BiAsTe (Pnma)

This crystal was built from BiAsSe (Pnma) by replacing Se by Te.

Method
VASP relaxed the cell in r2SCAN, with PBE PAW potentials (As, Te, Bi_d), a 450 eV cutoff, Gaussian smearing of 0.1 eV. That geometry also served for the hybrid HSE06 (VASP). A copy was also relaxed with PBEsol (GPAW) and the machine-learned potential PET-OMAD-S.

Computing times, on virtual CPUs of a shared Intel Xeon server
Method | k-points | One run
r2SCAN (VASP) | 4×8×3 | not given
r2SCAN (GPAW) | 4×8×3 | 6.7 min on 8 CPUs
PBEsol (GPAW) | 4×8×3 | 4.2 min on 2 CPUs
r2SCAN+D3(BJ) (VASP) | 4×8×3 | not given
v2-sregTM (VASP) | 4×8×3 | not given
HSE06 (VASP) | 4×8×4 | not given
PET-OMAD-S | n/a | under 1 s on 1 CPU
One run is the wall time to compute the 12-atom cell from scratch, at fixed geometry with those k-points, plus any analysis of its bands, orbitals and charges, which differs between methods. HSE06 (VASP) takes its exact exchange from every second k-point along each axis.

Spin-orbit coupling is left out of the properties listed below, though the crystal holds Bi and Te.

Structure
{"space_group": "Pnma (No. 62)", "abc_angstrom": [8.542, 4.066, 10.933], "angles": [90, 90, 90], "sites": [["As", "4c", 0.0932, 0.25, 0.4946], ["Te", "4c", 0.0835, 0.25, 0.1393], ["Bi", "4c", 0.1935, 0.25, 0.737]]}

Bi has 1 As at 2.79 and 4 Te at 2.98 to 3.40 Å.

Properties
Property | r2SCAN | HSE06 | PBEsol | PET-OMAD-S
Band gap (eV) | 0.32 | 0.53 | 0.00 | n/a
Formation energy (eV/atom) | −0.056 | n/a | −0.030 | −0.047
Volume per atom (Å³) | 31.64 | n/a | 28.25 | 28.30
Harmonic-mean electron mass (m_e) | 0.333 | n/a | n/a | n/a

In r2SCAN the gap is indirect; the conduction edge is mainly Bi p.

Stability
At 0 K, PET-OMAD-S finds a vibration that is very soft or unstable.